Sn6SSeTe4 (P-3m1)

Sn6SSeTe4 was built from Ge6SSeTe4 (P-3m1; itself made from Ge3SeTe2 by substitution) by replacing Ge by Sn.

How was it computed?
VASP relaxed the cell in r2SCAN, with PBE PAW potentials (S, Se, Sn_d, Te), a 500 eV cutoff, Gaussian smearing of 0.1 eV. A copy was also relaxed with PBEsol (VASP), the machine-learned potential MACE-MPA-0 and revTPSS (VASP).

Computing times, on virtual CPUs of a shared AMD EPYC server
Method | k-points | One run
r2SCAN (VASP) | 8×8×2 | not given
r2SCAN (GPAW) | 8×8×2 | 16 min on 8 CPUs
PBEsol (VASP) | 8×8×2 | not given
revTPSS (VASP) | 8×8×2 | not given
LC-ωPBE (VASP) | 4×4×1 | not given
HSE06 (VASP) | 4×4×1 | not given
MACE-MPA-0 | n/a | under 1 s on 1 CPU
One run is the wall time to compute the 12-atom cell from scratch, at fixed geometry with those k-points, plus any analysis of its bands, orbitals and charges, which differs between methods.

The formation energy's elemental references include the S8 molecule. A review of the runs doubts the band gap from LC-ωPBE (VASP), as the run may have ended in a false, metastable or unconverged electronic or spin state.

Where are the atoms?
Trigonal, P-3m1 (No. 164), with a = 4.401 Å, c = 21.457 Å
S 1a (0, 0, 0)
Sn 2c (0, 0, 0.2467), 2d (1/3, 2/3, 0.0705), 2d (2/3, 1/3, 0.4229)
Se 1b (0, 0, 1/2)
Te 2d (1/3, 2/3, 0.3348), 2d (2/3, 1/3, 0.1585)

What does the calculation predict?
Property | Method and value
Formation energy (eV/atom) | r2SCAN gives −0.297, PBEsol gives −0.336, MACE-MPA-0 gives −0.340, revTPSS gives −0.368
Volume per atom (Å³) | r2SCAN gives 29.99, PBEsol gives 28.86, MACE-MPA-0 gives 30.46, revTPSS gives 29.35
Bulk modulus (GPa) | MACE-MPA-0 gives 41

It has no band gap in r2SCAN. LC-ωPBE typically makes a semiconductor's gap 4.5 eV too wide. The hybrid LC-ωPBE in the program VASP disagrees on the band gap, giving 0.79 eV. VdW-DF2 in the program VASP disagrees on the volume per atom, giving 34.38 Å³.

What is known of its stability?
At 0 K, MACE-MPA-0 finds it unstable, with imaginary vibration at the zone centre (down to 29i cm⁻¹).